Relaxed structures: TiMo3Ge7Si

One point defect at a time was put into TiMo3Ge7Si: Ge vacancy (next to 2 Ge, 2 Mo and 2 Ti); Ti-on-Mo antisite (site 3 of 3). The perfect cell has 24 atoms. Its lattice was held, and the atoms relaxed.

TiMo3Ge7Si (Pm), relaxed in r2SCAN (our DFT code):
{"group": "Pm", "cell": {"a": 6.356, "b": 3.431, "c": 8.646, "beta": 90.0}, "sites": [["Ge", "1a", 0.0723, 0, 0.3715], ["Ge", "1a", 0.1341, 0, 0.9592], ["Ge", "1a", 0.5676, 0, 0.1348], ["Ge", "1a", 0.6288, 0, 0.5399], ["Ge", "1b", 0.4262, 0.5, 0.866], ["Ge", "1b", 0.868, 0.5, 0.0463], ["Ge", "1b", 0.9339, 0.5, 0.626], ["Mo", "1a", 0.2511, 0, 0.6661], ["Mo", "1b", 0.2531, 0.5, 0.1747], ["Mo", "1b", 0.7486, 0.5, 0.3301], ["Si", "1b", 0.3661, 0.5, 0.4586], ["Ti", "1a", 0.7503, 0, 0.8267]]}

TiMo3Ge7Si (Pm), relaxed in PBEsol (our DFT code):
{"group": "Pm", "cell": {"a": 6.328, "b": 3.403, "c": 8.611, "beta": 90.07}, "sites": [["Ge", "1a", 0.0696, 0, 0.3709], ["Ge", "1a", 0.1348, 0, 0.9583], ["Ge", "1a", 0.5653, 0, 0.1343], ["Ge", "1a", 0.6299, 0, 0.5408], ["Ge", "1b", 0.4297, 0.5, 0.8658], ["Ge", "1b", 0.8672, 0.5, 0.0462], ["Ge", "1b", 0.9354, 0.5, 0.6278], ["Mo", "1a", 0.2518, 0, 0.6667], ["Mo", "1b", 0.2522, 0.5, 0.175], ["Mo", "1b", 0.7477, 0.5, 0.3295], ["Si", "1b", 0.3655, 0.5, 0.458], ["Ti", "1a", 0.7509, 0, 0.8266]]}

TiMo3Ge7Si (Pm), relaxed in r2SCAN+SOC (our DFT code):
{"group": "Pm", "cell": {"a": 6.357, "b": 3.432, "c": 8.642, "beta": 90.03}, "sites": [["Ge", "1a", 0.0725, 0, 0.6284], ["Ge", "1a", 0.1339, 0, 0.0408], ["Ge", "1a", 0.5674, 0, 0.865], ["Ge", "1a", 0.6288, 0, 0.4601], ["Ge", "1b", 0.4261, 0.5, 0.1341], ["Ge", "1b", 0.868, 0.5, 0.9537], ["Ge", "1b", 0.934, 0.5, 0.3741], ["Mo", "1a", 0.251, 0, 0.3339], ["Mo", "1b", 0.2531, 0.5, 0.8255], ["Mo", "1b", 0.7488, 0.5, 0.6699], ["Si", "1b", 0.3663, 0.5, 0.5414], ["Ti", "1a", 0.7501, 0, 0.1732]]}

TiMo3Ge7Si (Pm), relaxed in LDA (CP2K):
{"group": "Pm", "cell": {"a": 6.275, "b": 3.383, "c": 8.554, "beta": 90.02}, "sites": [["Ge", "1a", 0.0707, 0, 0.3703], ["Ge", "1a", 0.1332, 0, 0.9584], ["Ge", "1a", 0.5664, 0, 0.135], ["Ge", "1a", 0.6303, 0, 0.5411], ["Ge", "1b", 0.4291, 0.5, 0.8649], ["Ge", "1b", 0.8672, 0.5, 0.045], ["Ge", "1b", 0.9341, 0.5, 0.6294], ["Mo", "1a", 0.2515, 0, 0.667], ["Mo", "1b", 0.2524, 0.5, 0.1749], ["Mo", "1b", 0.7483, 0.5, 0.3291], ["Si", "1b", 0.3665, 0.5, 0.4582], ["Ti", "1a", 0.7503, 0, 0.8266]]}

A neutral Ge vacancy (next to 2 Ge, 2 Mo and 2 Ti) in TiMo3Ge7Si (Pm), 24-atom cell, relaxed in r2SCAN (our DFT code):
23
Lattice="0 -6.8627 0 6.3559 -3.4313 0.0002 0.0003 3.4313 8.6463" pbc="T T T"
Ge 0.821 -5.147 0.404
Ge 0.833 -1.716 0.384
Ge 2.725 -6.844 1.192
Ge 2.725 -3.45 1.192
Mo 4.7 -8.578 1.477
Mo 4.774 -5.147 1.518
Mo 1.605 -5.147 2.863
Mo 1.588 -1.716 2.882
Ge 5.9 -6.874 3.2
Ge 5.9 -3.42 3.2
Si 4.068 -5.147 3.997
Si 4.041 -1.716 3.952
Ge 2.392 -3.444 4.686
Ge 2.392 0.012 4.686
Ge 0.405 -1.716 5.439
Ge 0.451 1.716 5.4
Mo 4.798 -6.919 5.731
Mo 4.798 -3.375 5.731
Ti 1.613 -3.403 7.164
Ti 1.613 -0.028 7.164
Ge 3.655 -1.716 7.508
Ge 5.427 -3.485 8.249
Ge 5.427 0.053 8.249

A neutral Ge vacancy (next to 2 Ge, 2 Mo and 2 Ti) in TiMo3Ge7Si (Pm), 24-atom cell, relaxed in PBEsol (our DFT code):
23
Lattice="0 -6.8069 0 6.3284 -3.4035 0.0039 0.0054 3.4035 8.6105" pbc="T T T"
Ge 0.832 -5.105 0.399
Ge 0.813 -1.702 0.388
Ge 2.729 -6.795 1.193
Ge 2.729 -3.416 1.193
Mo 4.688 -8.509 1.48
Mo 4.756 -5.105 1.513
Mo 1.599 -5.105 2.847
Mo 1.578 -1.702 2.868
Ge 5.888 -6.82 3.186
Ge 5.888 -3.39 3.186
Si 4.023 -1.702 3.933
Si 4.048 -5.105 3.967
Ge 2.373 -3.413 4.674
Ge 2.373 0.01 4.674
Ge 0.404 -1.702 5.445
Ge 0.441 1.702 5.397
Mo 4.773 -6.854 5.711
Mo 4.773 -3.356 5.711
Ti 1.629 -3.397 7.139
Ti 1.629 -0.006 7.139
Ge 3.63 -1.702 7.461
Ge 5.399 -3.468 8.204
Ge 5.399 0.064 8.204

A neutral Ge vacancy (next to 2 Ge, 2 Mo and 2 Ti) in TiMo3Ge7Si (Pm), 24-atom cell, relaxed in LDA (CP2K):
23
Lattice="0 -6.765 0 6.2747 -3.3825 0.0011 0.0016 3.3825 8.5539" pbc="T T T"
Ge 0.824 -5.074 0.385
Ge 0.808 -1.691 0.375
Ge 2.696 -6.755 1.186
Ge 2.696 -3.393 1.186
Mo 4.645 -8.456 1.465
Mo 4.712 -5.074 1.501
Mo 1.583 -5.074 2.825
Mo 1.561 -1.691 2.847
Ge 5.83 -6.778 3.156
Ge 5.83 -3.37 3.156
Si 4.005 -5.074 3.942
Si 3.983 -1.691 3.907
Ge 2.35 -3.393 4.646
Ge 2.35 0.011 4.646
Ge 0.406 -1.691 5.426
Ge 0.445 1.691 5.375
Mo 4.734 -6.812 5.673
Mo 4.734 -3.336 5.673
Ti 1.615 -3.375 7.092
Ti 1.615 -0.008 7.092
Ge 3.603 -1.691 7.402
Ge 5.356 -3.447 8.147
Ge 5.356 0.064 8.147

A neutral Ti-on-Mo antisite (site 3 of 3) in TiMo3Ge7Si (Pm), 24-atom cell, relaxed in r2SCAN (our DFT code):
24
Lattice="0 -6.8627 0 6.3559 -3.4313 0.0002 0.0003 3.4313 8.6463" pbc="T T T"
Ge 0.836 -5.147 0.369
Ge 0.846 -1.716 0.407
Ge 2.767 -6.862 1.185
Ge 2.767 -3.432 1.185
Mo 4.756 -8.578 1.498
Mo 4.741 -5.147 1.502
Ti 1.58 -5.147 2.816
Mo 1.597 -1.716 2.853
Ge 5.866 -6.842 3.217
Ge 5.866 -3.452 3.217
Si 4.03 -5.147 3.967
Si 4.031 -1.716 3.963
Ge 2.369 -3.425 4.673
Ge 2.369 -0.006 4.673
Ge 0.434 -1.716 5.407
Ge 0.402 1.716 5.455
Mo 4.758 -6.866 5.763
Mo 4.758 -3.428 5.763
Ti 1.597 -3.446 7.141
Ti 1.597 0.014 7.141
Ge 3.64 -5.147 7.483
Ge 3.648 -1.716 7.506
Ge 5.51 -3.439 8.286
Ge 5.51 0.008 8.286

A neutral Ti-on-Mo antisite (site 3 of 3) in TiMo3Ge7Si (Pm), 24-atom cell, relaxed in PBEsol (our DFT code):
24
Lattice="0 -6.8069 0 6.3284 -3.4035 0.0039 0.0054 3.4035 8.6105" pbc="T T T"
Ge 0.838 -5.105 0.379
Ge 0.846 -1.702 0.404
Ge 2.765 -6.806 1.174
Ge 2.765 -3.405 1.174
Mo 4.743 -8.509 1.499
Mo 4.728 -5.105 1.5
Ti 1.578 -5.105 2.809
Mo 1.595 -1.702 2.838
Ge 5.862 -6.788 3.202
Ge 5.862 -3.422 3.202
Si 4.017 -5.105 3.947
Si 4.021 -1.702 3.943
Ge 2.355 -3.399 4.663
Ge 2.355 -0.005 4.663
Ge 0.421 -1.702 5.4
Ge 0.398 1.702 5.437
Mo 4.738 -6.809 5.746
Mo 4.738 -3.402 5.746
Ti 1.59 -3.413 7.112
Ti 1.59 0.009 7.112
Ge 3.608 -5.105 7.456
Ge 3.617 -1.702 7.473
Ge 5.487 -3.411 8.247
Ge 5.487 0.008 8.247

A neutral Ti-on-Mo antisite (site 3 of 3) in TiMo3Ge7Si (Pm), 24-atom cell, relaxed in r2SCAN+SOC (our DFT code):
24
Lattice="0 -6.8649 0 6.3572 -3.4325 -0.0017 -0.0022 3.4325 8.6425" pbc="T T T"
Ge 0.835 -5.149 0.37
Ge 0.845 -1.716 0.407
Ge 2.766 -6.864 1.182
Ge 2.766 -3.433 1.182
Mo 4.756 -8.581 1.495
Mo 4.741 -5.149 1.5
Ti 1.58 -5.149 2.816
Mo 1.596 -1.716 2.852
Ge 5.866 -6.844 3.214
Ge 5.866 -3.453 3.214
Si 4.029 -5.149 3.965
Si 4.03 -1.716 3.96
Ge 2.368 -3.426 4.671
Ge 2.368 -0.006 4.671
Ge 0.433 -1.716 5.404
Ge 0.4 1.716 5.452
Mo 4.759 -6.868 5.759
Mo 4.759 -3.429 5.759
Ti 1.596 -3.448 7.137
Ti 1.596 0.016 7.137
Ge 3.639 -5.149 7.478
Ge 3.647 -1.716 7.502
Ge 5.509 -3.441 8.28
Ge 5.509 0.008 8.28

A neutral Ti-on-Mo antisite (site 3 of 3) in TiMo3Ge7Si (Pm), 24-atom cell, relaxed in LDA (CP2K):
24
Lattice="0 -6.765 0 6.2747 -3.3825 0.0011 0.0016 3.3825 8.5539" pbc="T T T"
Ge 0.833 -5.074 0.37
Ge 0.84 -1.691 0.39
Ge 2.733 -6.76 1.179
Ge 2.733 -3.387 1.179
Mo 4.699 -8.456 1.485
Mo 4.686 -5.074 1.487
Ti 1.557 -5.074 2.787
Mo 1.575 -1.691 2.815
Ge 5.806 -6.748 3.17
Ge 5.806 -3.4 3.17
Si 3.973 -5.074 3.918
Si 3.976 -1.691 3.917
Ge 2.328 -3.382 4.63
Ge 2.328 -0.001 4.63
Ge 0.424 -1.691 5.376
Ge 0.399 1.691 5.42
Mo 4.698 -6.767 5.708
Mo 4.698 -3.38 5.708
Ti 1.579 -3.391 7.064
Ti 1.579 0.008 7.064
Ge 3.58 -5.074 7.395
Ge 3.59 -1.691 7.415
Ge 5.449 -3.391 8.192
Ge 5.449 0.009 8.192
